Relaxed structures: InSe

In a sheet of InSe, one In atom in 18 was replaced by Si or Pb. All runs used one cell of 36 atoms, in which the atoms and the in-plane lattice relaxed.

Si substituting for In in a sheet of InSe, 1 in 18, spin-polarized, relaxed in PBE (GPAW):
36
Lattice="12.2373 0 0 -6.1186 10.5978 0 0 0 18.3692" pbc="T T F"
Se 8.158 2.359 6.477
Se -2.043 5.886 6.477
Se 2.04 5.907 6.47
Se 6.122 5.886 6.477
Se 0.016 9.411 6.47
Se 4.063 9.411 6.47
Se 0.196 2.242 6.683
Se 3.883 2.242 6.683
Se -4.079 9.646 6.683
Si 2.04 1.178 7.722
In 6.152 1.138 7.785
In 10.165 1.138 7.785
In 8.158 4.71 7.764
In 0.017 4.758 7.785
In 4.062 4.758 7.785
In -1.989 8.234 7.785
In 2.04 8.243 7.782
In 6.068 8.234 7.785
In 2.04 1.178 10.404
In 6.151 1.154 10.601
In 10.165 1.154 10.601
In 8.158 4.71 10.585
In 0.004 4.75 10.601
In 4.075 4.75 10.601
In -2.003 8.227 10.601
In 2.04 8.243 10.612
In 6.082 8.227 10.601
Se 0.041 2.331 11.743
Se 4.038 2.331 11.743
Se -4.079 9.468 11.743
Se 8.158 2.368 11.882
Se -2.051 5.881 11.882
Se 2.04 5.898 11.901
Se 6.13 5.881 11.882
Se 0.009 9.415 11.901
Se 4.07 9.415 11.901

Pb substituting for In in a sheet of InSe, 1 in 18, spin-polarized, relaxed in PBE (GPAW):
36
Lattice="12.2842 0 0 -6.1421 10.6385 0 0 0 18.3692" pbc="T T F"
Se -0.125 2.436 6.408
Se 4.219 2.436 6.408
Se -4.095 9.312 6.408
Se 8.189 2.366 6.507
Se -2.049 5.909 6.507
Se 2.047 5.905 6.52
Se 6.144 5.909 6.507
Se -0.005 9.459 6.52
Se 4.099 9.459 6.52
Pb 2.047 1.182 7.696
In 6.151 1.194 7.771
In 10.228 1.194 7.771
In -0.015 4.73 7.771
In 4.11 4.73 7.771
In 8.189 4.728 7.771
In -2.054 8.26 7.771
In 2.047 8.274 7.775
In 6.148 8.26 7.771
In 6.141 1.186 10.592
In 10.238 1.186 10.592
In -0.003 4.725 10.592
In 4.098 4.725 10.592
In 8.189 4.728 10.587
In -2.052 8.273 10.592
In 2.047 8.274 10.591
In 6.147 8.273 10.592
In 2.047 1.182 10.821
Se -0.074 2.407 11.936
Se 4.169 2.407 11.936
Se 8.189 2.364 11.851
Se -2.047 5.91 11.851
Se 2.047 5.907 11.851
Se 6.142 5.91 11.851
Se -4.095 9.371 11.936
Se -0.003 9.458 11.851
Se 4.098 9.458 11.851
